Relaxed structures: InGa4AlP6

A uniaxial stress strained InGa4AlP6 along [001]. Positive strain is tensile. Indices refer to the conventional cell of the ordered crystal (Pmm2). On the tetragonal axes of the simpler crystal in which Al and Ga aren't told apart, [001] is of the type <001>. The atoms and the rest of the lattice relaxed, so that the only stress is the imposed one.

InGa4AlP6 (Pmm2), relaxed in PBEsol (VASP):
{"group": "Pmm2", "cell": {"a": 3.894, "b": 3.897, "c": 16.578}, "sites": [["Al", "1a", 0, 0, 0.3246], ["Ga", "1a", 0, 0, 0.6758], ["Ga", "1a", 0, 0, 0.9998], ["Ga", "1d", 0.5, 0.5, 0.1617], ["Ga", "1d", 0.5, 0.5, 0.8379], ["In", "1d", 0.5, 0.5, 0.5005], ["P", "1b", 0, 0.5, 0.0806], ["P", "1b", 0, 0.5, 0.405], ["P", "1b", 0, 0.5, 0.7568], ["P", "1c", 0.5, 0, 0.2429], ["P", "1c", 0.5, 0, 0.5956], ["P", "1c", 0.5, 0, 0.9188]]}

InGa4AlP6 (Pmm2), +1% uniaxial strain along [001], relaxed in HSE06 (VASP):
{"group": "Pmm2", "cell": {"a": 3.895, "b": 3.897, "c": 16.815}, "sites": [["Al", "1a", 0, 0, 0.3249], ["Ga", "1a", 0, 0, 0.6753], ["Ga", "1a", 0, 0, 0], ["Ga", "1d", 0.5, 0.5, 0.1623], ["Ga", "1d", 0.5, 0.5, 0.8377], ["In", "1d", 0.5, 0.5, 0.5], ["P", "1b", 0, 0.5, 0.0811], ["P", "1b", 0, 0.5, 0.4049], ["P", "1b", 0, 0.5, 0.7565], ["P", "1c", 0.5, 0, 0.2437], ["P", "1c", 0.5, 0, 0.5948], ["P", "1c", 0.5, 0, 0.9188]]}

InGa4AlP6 (Pmm2), +1% uniaxial strain along [001], relaxed in PBEsol (VASP):
{"group": "Pmm2", "cell": {"a": 3.882, "b": 3.885, "c": 16.744}, "sites": [["Al", "1a", 0, 0, 0.3247], ["Ga", "1a", 0, 0, 0.6758], ["Ga", "1a", 0, 0, 0.9998], ["Ga", "1d", 0.5, 0.5, 0.1617], ["Ga", "1d", 0.5, 0.5, 0.8378], ["In", "1d", 0.5, 0.5, 0.5005], ["P", "1b", 0, 0.5, 0.0806], ["P", "1b", 0, 0.5, 0.4051], ["P", "1b", 0, 0.5, 0.7568], ["P", "1c", 0.5, 0, 0.2429], ["P", "1c", 0.5, 0, 0.5956], ["P", "1c", 0.5, 0, 0.9187]]}

InGa4AlP6 (Pmm2), +1% uniaxial strain along [001], relaxed in r2SCAN (VASP):
{"group": "Pmm2", "cell": {"a": 3.891, "b": 3.894, "c": 16.793}, "sites": [["Al", "1a", 0, 0, 0.3246], ["Ga", "1a", 0, 0, 0.6756], ["Ga", "1a", 0, 0, 0.9999], ["Ga", "1d", 0.5, 0.5, 0.162], ["Ga", "1d", 0.5, 0.5, 0.8378], ["In", "1d", 0.5, 0.5, 0.5002], ["P", "1b", 0, 0.5, 0.0809], ["P", "1b", 0, 0.5, 0.4046], ["P", "1b", 0, 0.5, 0.7567], ["P", "1c", 0.5, 0, 0.2434], ["P", "1c", 0.5, 0, 0.5954], ["P", "1c", 0.5, 0, 0.9188]]}

InGa4AlP6 (Pmm2), +2% uniaxial strain along [001], relaxed in HSE06 (VASP):
{"group": "Pmm2", "cell": {"a": 3.884, "b": 3.886, "c": 16.981}, "sites": [["Al", "1a", 0, 0, 0.325], ["Ga", "1a", 0, 0, 0.6752], ["Ga", "1a", 0, 0, 0], ["Ga", "1d", 0.5, 0.5, 0.1623], ["Ga", "1d", 0.5, 0.5, 0.8377], ["In", "1d", 0.5, 0.5, 0.5001], ["P", "1b", 0, 0.5, 0.0811], ["P", "1b", 0, 0.5, 0.405], ["P", "1b", 0, 0.5, 0.7564], ["P", "1c", 0.5, 0, 0.2437], ["P", "1c", 0.5, 0, 0.5948], ["P", "1c", 0.5, 0, 0.9188]]}

InGa4AlP6 (Pmm2), +2% uniaxial strain along [001], relaxed in PBEsol (VASP):
{"group": "Pmm2", "cell": {"a": 3.87, "b": 3.873, "c": 16.91}, "sites": [["Al", "1a", 0, 0, 0.3247], ["Ga", "1a", 0, 0, 0.6757], ["Ga", "1a", 0, 0, 0.9997], ["Ga", "1d", 0.5, 0.5, 0.1617], ["Ga", "1d", 0.5, 0.5, 0.8378], ["In", "1d", 0.5, 0.5, 0.5005], ["P", "1b", 0, 0.5, 0.0806], ["P", "1b", 0, 0.5, 0.4053], ["P", "1b", 0, 0.5, 0.7568], ["P", "1c", 0.5, 0, 0.2429], ["P", "1c", 0.5, 0, 0.5955], ["P", "1c", 0.5, 0, 0.9187]]}

InGa4AlP6 (Pmm2), +2% uniaxial strain along [001], relaxed in r2SCAN (VASP):
{"group": "Pmm2", "cell": {"a": 3.879, "b": 3.882, "c": 16.959}, "sites": [["Al", "1a", 0, 0, 0.3246], ["Ga", "1a", 0, 0, 0.6757], ["Ga", "1a", 0, 0, 0.9999], ["Ga", "1d", 0.5, 0.5, 0.1619], ["Ga", "1d", 0.5, 0.5, 0.8379], ["In", "1d", 0.5, 0.5, 0.5003], ["P", "1b", 0, 0.5, 0.0808], ["P", "1b", 0, 0.5, 0.4047], ["P", "1b", 0, 0.5, 0.7568], ["P", "1c", 0.5, 0, 0.2433], ["P", "1c", 0.5, 0, 0.5954], ["P", "1c", 0.5, 0, 0.9188]]}

InGa4AlP6 (Pmm2), +3% uniaxial strain along [001], relaxed in HSE06 (VASP):
{"group": "Pmm2", "cell": {"a": 3.872, "b": 3.874, "c": 17.148}, "sites": [["Al", "1a", 0, 0, 0.325], ["Ga", "1a", 0, 0, 0.6752], ["Ga", "1a", 0, 0, 0], ["Ga", "1d", 0.5, 0.5, 0.1623], ["Ga", "1d", 0.5, 0.5, 0.8376], ["In", "1d", 0.5, 0.5, 0.5001], ["P", "1b", 0, 0.5, 0.0811], ["P", "1b", 0, 0.5, 0.4051], ["P", "1b", 0, 0.5, 0.7564], ["P", "1c", 0.5, 0, 0.2437], ["P", "1c", 0.5, 0, 0.5948], ["P", "1c", 0.5, 0, 0.9187]]}

InGa4AlP6 (Pmm2), +3% uniaxial strain along [001], relaxed in PBEsol (VASP):
{"group": "Pmm2", "cell": {"a": 3.858, "b": 3.861, "c": 17.075}, "sites": [["Al", "1a", 0, 0, 0.3248], ["Ga", "1a", 0, 0, 0.6757], ["Ga", "1a", 0, 0, 0.9997], ["Ga", "1d", 0.5, 0.5, 0.1617], ["Ga", "1d", 0.5, 0.5, 0.8378], ["In", "1d", 0.5, 0.5, 0.5006], ["P", "1b", 0, 0.5, 0.0806], ["P", "1b", 0, 0.5, 0.4054], ["P", "1b", 0, 0.5, 0.7567], ["P", "1c", 0.5, 0, 0.2429], ["P", "1c", 0.5, 0, 0.5955], ["P", "1c", 0.5, 0, 0.9187]]}

InGa4AlP6 (Pmm2), +3% uniaxial strain along [001], relaxed in r2SCAN (VASP):
{"group": "Pmm2", "cell": {"a": 3.868, "b": 3.871, "c": 17.126}, "sites": [["Al", "1a", 0, 0, 0.3246], ["Ga", "1a", 0, 0, 0.6757], ["Ga", "1a", 0, 0, 0.9998], ["Ga", "1d", 0.5, 0.5, 0.1618], ["Ga", "1d", 0.5, 0.5, 0.8379], ["In", "1d", 0.5, 0.5, 0.5003], ["P", "1b", 0, 0.5, 0.0807], ["P", "1b", 0, 0.5, 0.4048], ["P", "1b", 0, 0.5, 0.7568], ["P", "1c", 0.5, 0, 0.2432], ["P", "1c", 0.5, 0, 0.5954], ["P", "1c", 0.5, 0, 0.9188]]}

InGa4AlP6 (Pmm2), +3% uniaxial strain along [001], other dimensions held, relaxed in HSE06 (VASP):
{"group": "Pmm2", "cell": {"a": 3.907, "b": 3.909, "c": 17.148}, "sites": [["Al", "1a", 0, 0, 0.3251], ["Ga", "1a", 0, 0, 0], ["Ga", "1a", 0, 0, 0.6751], ["Ga", "1d", 0.5, 0.5, 0.1624], ["Ga", "1d", 0.5, 0.5, 0.8376], ["In", "1d", 0.5, 0.5, 0.5], ["P", "1b", 0, 0.5, 0.0811], ["P", "1b", 0, 0.5, 0.4051], ["P", "1b", 0, 0.5, 0.7563], ["P", "1c", 0.5, 0, 0.2439], ["P", "1c", 0.5, 0, 0.5946], ["P", "1c", 0.5, 0, 0.9187]]}

InGa4AlP6 (Pmm2), +3% uniaxial strain along [001], other dimensions held, relaxed in PBEsol (VASP):
{"group": "Pmm2", "cell": {"a": 3.894, "b": 3.897, "c": 17.075}, "sites": [["Al", "1a", 0, 0, 0.3248], ["Ga", "1a", 0, 0, 0.6756], ["Ga", "1a", 0, 0, 0.9998], ["Ga", "1d", 0.5, 0.5, 0.1618], ["Ga", "1d", 0.5, 0.5, 0.8378], ["In", "1d", 0.5, 0.5, 0.5005], ["P", "1b", 0, 0.5, 0.0807], ["P", "1b", 0, 0.5, 0.4053], ["P", "1b", 0, 0.5, 0.7567], ["P", "1c", 0.5, 0, 0.243], ["P", "1c", 0.5, 0, 0.5953], ["P", "1c", 0.5, 0, 0.9187]]}

InGa4AlP6 (Pmm2), +3% uniaxial strain along [001], other dimensions held, relaxed in r2SCAN (VASP):
{"group": "Pmm2", "cell": {"a": 3.902, "b": 3.905, "c": 17.126}, "sites": [["Al", "1a", 0, 0, 0.3246], ["Ga", "1a", 0, 0, 0.6757], ["Ga", "1a", 0, 0, 0.9999], ["Ga", "1d", 0.5, 0.5, 0.1618], ["Ga", "1d", 0.5, 0.5, 0.838], ["In", "1d", 0.5, 0.5, 0.5003], ["P", "1b", 0, 0.5, 0.0808], ["P", "1b", 0, 0.5, 0.4048], ["P", "1b", 0, 0.5, 0.7568], ["P", "1c", 0.5, 0, 0.2433], ["P", "1c", 0.5, 0, 0.5953], ["P", "1c", 0.5, 0, 0.9188]]}
